Relaxed structures: ErCo2Ge2

Films of ErCo2Ge2 with (100) faces were cut to different thicknesses. Each has the bulk's composition, and bare surfaces. The in-plane lattice was held at the bulk's, and all atoms relaxed.

ErCo2Ge2 (I4/mmm), spin-polarized, relaxed in PBEsol:
{"group": "I4/mmm", "cell": {"a": 3.885, "c": 10.084}, "sites": [["Co", "4d", 0, 0.5, 0.25], ["Er", "2a", 0, 0, 0], ["Ge", "4e", 0, 0, 0.3723]]}

The (100) surface of ErCo2Ge2 (I4/mmm), 7.8 Å film, spin-polarized, relaxed in PBEsol:
20
Lattice="10.0847 0 0 0 3.8846 0 0 0 18.8275" pbc="T T F"
Ge 1.405 1.942 6.301
Ge 8.68 1.942 6.301
Er 5.042 1.942 6.577
Co 2.525 0 6.706
Co 7.56 0 6.706
Er 0 0 8.182
Co 2.557 1.942 8.389
Co 7.527 1.942 8.389
Ge 3.787 0 8.582
Ge 6.298 0 8.582
Ge 1.255 1.942 10.246
Ge 8.829 1.942 10.246
Co 2.485 0 10.439
Co 7.6 0 10.439
Er 5.042 1.942 10.645
Co 2.517 1.942 12.121
Co 7.567 1.942 12.121
Er 0 0 12.251
Ge 3.638 0 12.527
Ge 6.447 0 12.527
